Relaxed structures: Ti2InN

In Ti2InN, one N atom in 7 was replaced by C or O. All runs used one cell of 28 atoms, in which the atoms and the lattice relaxed.

Ti2InN (R3m), relaxed in HSE06:
{"group": "R3m", "cell": {"a": 3.04, "c": 21.166}, "sites": [["In", "3a", 0, 0, 0.5531], ["N", "3a", 0, 0, 0.3851], ["Ti", "3a", 0, 0, 0.7723], ["Ti", "3a", 0, 0, 0.9998]]}

C substituting for N in Ti2InN (R3m), 1 in 7, relaxed in r2SCAN:
{"group": "R3", "cell": {"a": 8.138, "c": 21.129}, "sites": [["C", "3a", 0, 0, 0.0998], ["In", "3a", 0, 0, 0.2671], ["In", "9b", 0.0482, 0.8101, 0.9342], ["In", "9b", 0.1433, 0.4288, 0.2674], ["N", "9b", 0.0472, 0.8098, 0.7661], ["N", "9b", 0.1429, 0.4292, 0.0994], ["Ti", "3a", 0, 0, 0.4863], ["Ti", "3a", 0, 0, 0.7142], ["Ti", "9b", 0.0472, 0.8092, 0.3809], ["Ti", "9b", 0.0483, 0.807, 0.153], ["Ti", "9b", 0.1416, 0.4268, 0.7143], ["Ti", "9b", 0.1428, 0.4285, 0.4863]]}

C substituting for N in Ti2InN (R3m), 1 in 7, relaxed in PBEsol:
{"group": "R3", "cell": {"a": 8.089, "c": 20.942}, "sites": [["C", "3a", 0, 0, 0.7573], ["In", "3a", 0, 0, 0.5901], ["In", "9b", 0.0478, 0.2379, 0.2565], ["In", "9b", 0.1435, 0.7147, 0.5897], ["N", "9b", 0.0471, 0.2377, 0.4243], ["N", "9b", 0.143, 0.7139, 0.7575], ["Ti", "3a", 0, 0, 0.1427], ["Ti", "3a", 0, 0, 0.3712], ["Ti", "9b", 0.0473, 0.2381, 0.0378], ["Ti", "9b", 0.0481, 0.24, 0.8095], ["Ti", "9b", 0.1403, 0.7149, 0.3709], ["Ti", "9b", 0.1424, 0.7138, 0.1427]]}

C substituting for N in Ti2InN (R3m), 1 in 7, relaxed in HSE06:
{"group": "R3", "cell": {"a": 8.116, "c": 20.992}, "sites": [["C", "3a", 0, 0, 0.8141], ["In", "3a", 0, 0, 0.9814], ["In", "9b", 0.0484, 0.8103, 0.6485], ["In", "9b", 0.1434, 0.429, 0.9816], ["N", "9b", 0.0473, 0.8098, 0.4805], ["N", "9b", 0.1428, 0.429, 0.8136], ["Ti", "3a", 0, 0, 0.2002], ["Ti", "3a", 0, 0, 0.4289], ["Ti", "9b", 0.0472, 0.809, 0.0957], ["Ti", "9b", 0.0484, 0.8067, 0.8668], ["Ti", "9b", 0.1416, 0.4266, 0.4291], ["Ti", "9b", 0.1427, 0.4285, 0.2001]]}

O substituting for N in Ti2InN (R3m), 1 in 7, relaxed in r2SCAN:
{"group": "R3", "cell": {"a": 8.075, "c": 21.254}, "sites": [["In", "3a", 0, 0, 0.0184], ["In", "9b", 0.0478, 0.2379, 0.685], ["In", "9b", 0.1429, 0.714, 0.0182], ["N", "9b", 0.048, 0.2383, 0.8529], ["N", "9b", 0.1426, 0.7144, 0.1862], ["O", "3a", 0, 0, 0.1866], ["Ti", "3a", 0, 0, 0.572], ["Ti", "3a", 0, 0, 0.7988], ["Ti", "9b", 0.0475, 0.2383, 0.4655], ["Ti", "9b", 0.0484, 0.2417, 0.2396], ["Ti", "9b", 0.1409, 0.7148, 0.7979], ["Ti", "9b", 0.1429, 0.7143, 0.572]]}

O substituting for N in Ti2InN (R3m), 1 in 7, relaxed in PBEsol:
{"group": "R3", "cell": {"a": 8.032, "c": 21.045}, "sites": [["In", "3a", 0, 0, 0.5899], ["In", "9b", 0.0477, 0.238, 0.2564], ["In", "9b", 0.1428, 0.714, 0.5897], ["N", "9b", 0.0477, 0.238, 0.4241], ["N", "9b", 0.1428, 0.7142, 0.7574], ["O", "3a", 0, 0, 0.7577], ["Ti", "3a", 0, 0, 0.1433], ["Ti", "3a", 0, 0, 0.3705], ["Ti", "9b", 0.0476, 0.2383, 0.0372], ["Ti", "9b", 0.0483, 0.2413, 0.8106], ["Ti", "9b", 0.1411, 0.7148, 0.3699], ["Ti", "9b", 0.1429, 0.7144, 0.1433]]}

O substituting for N in Ti2InN (R3m), 1 in 7, relaxed in HSE06:
{"group": "R3", "cell": {"a": 8.022, "c": 21.247}, "sites": [["In", "3a", 0, 0, 0.4103], ["In", "9b", 0.0473, 0.8096, 0.077], ["In", "9b", 0.1432, 0.4287, 0.4103], ["N", "9b", 0.0477, 0.8093, 0.909], ["N", "9b", 0.1431, 0.4284, 0.2423], ["O", "3a", 0, 0, 0.2417], ["Ti", "3a", 0, 0, 0.6296], ["Ti", "3a", 0, 0, 0.8567], ["Ti", "9b", 0.0473, 0.8091, 0.5234], ["Ti", "9b", 0.0481, 0.8077, 0.2973], ["Ti", "9b", 0.1397, 0.4247, 0.8558], ["Ti", "9b", 0.1422, 0.4283, 0.6295]]}
